GdReO4Cl (P-1)

The starting structure is that of LuMoO4Cl (P-1), with Lu replaced by Gd, and Mo replaced by Re.

Method
VASP relaxed the atoms and the lattice in PBE+U, with PBE PAW potentials (O, Cl, Gd, Re), a 520 eV cutoff, Gaussian smearing of 0.05 eV, U = 6 eV on Gd f and 4×4×4 k-points along the computed cell's own vectors. The spins are collinear and spin–orbit coupling is left out, so no moment has an orbital part. An atom's moment is the part within a sphere round it, so the atoms' moments needn't add up to the cell's. In a test, a search of spin orders like the one below ended with antiparallel spins for three in four known antiferromagnets, and with parallel ones for seven in eight ferromagnets.

Computing times, on virtual CPUs of a shared Intel Xeon server
Method | k-points | Work | Runs | Total CPU time
PBE+U (VASP) | 4×4×4 | 1 cell of 14 atoms, relaxed | 8 | 16 h
A total includes any relaxation, mostly from another method's geometry, and further runs for band edges, spin states, other properties or references, whose cells and meshes can differ.

The relaxed crystal lies within 0.1 Å of the higher symmetry C2/m. In a test of crystals so near a higher symmetry, about one in twenty had stopped over 1 meV per atom short of its minimum. The PBE+U formation energy is against the pure elements, each relaxed by the same method. It includes the fitted corrections of Wang et al. (2021) that the Materials Project uses: −0.687 eV for each O and −0.614 eV for each Cl. In a test on known compounds, such values lay typically 0.05 eV per atom from measured enthalpies, and over 0.18 in one case of ten. It doesn't show whether the crystal is stable against other compounds.

Structure
The crystal is triclinic (P-1). Its 14-atom cell in JSON:
{"lattice_angstrom": [[6.3931, 0.0367, -0.0123], [2.3032, 5.9521, -0.2232], [1.5669, 1.3072, 6.7235]], "species": ["O", "O", "O", "O", "O", "O", "O", "O", "Cl", "Cl", "Gd", "Gd", "Re", "Re"], "fractional": [[0.1214, 0.4775, 0.1445], [0.8786, 0.5225, 0.8555], [0.2864, 0.2877, 0.537], [0.5379, 0.5401, 0.2155], [0.7136, 0.7123, 0.463], [0.4763, 0.1214, 0.1451], [0.5237, 0.8786, 0.8549], [0.4621, 0.4599, 0.7845], [0.006, 0.0095, 0.2329], [0.994, 0.9905, 0.7671], [0.7822, 0.7826, 0.0992], [0.2178, 0.2174, 0.9008], [0.6342, 0.633, 0.7168], [0.3658, 0.367, 0.2832]]}

Spin moments in μB, in the same order of atoms:
PBE+U: 0.07 0.07 0.00 0.00 0.00 0.07 0.07 0.00 −0.01 −0.01 6.87 6.87 0.69 0.69

Results
Property | Method and value
Net spin moment of the 14-atom cell | PBE+U gives 16.00 μB
Formation energy | PBE+U gives −2.612 eV/atom
Volume | PBE+U gives 18.37 Å³ per atom

In PBE+U the state given has parallel spins, and a gap at the computed k-points. Its spins started with sizes of 7 μB on Gd and 1 μB on Re. The crystal was first relaxed from a start with parallel spins, and two other patterns of signs were then tried at that geometry. The first state is the one given. The nearest other had antiparallel spins that cancel, and lay within 1 meV per atom of Gd or Re of it, above or below. So small a difference leaves the true order open. The relaxation kept the symmetry of the atoms and their starting spins. Any distortions of under 0.02 Å were then averaged out.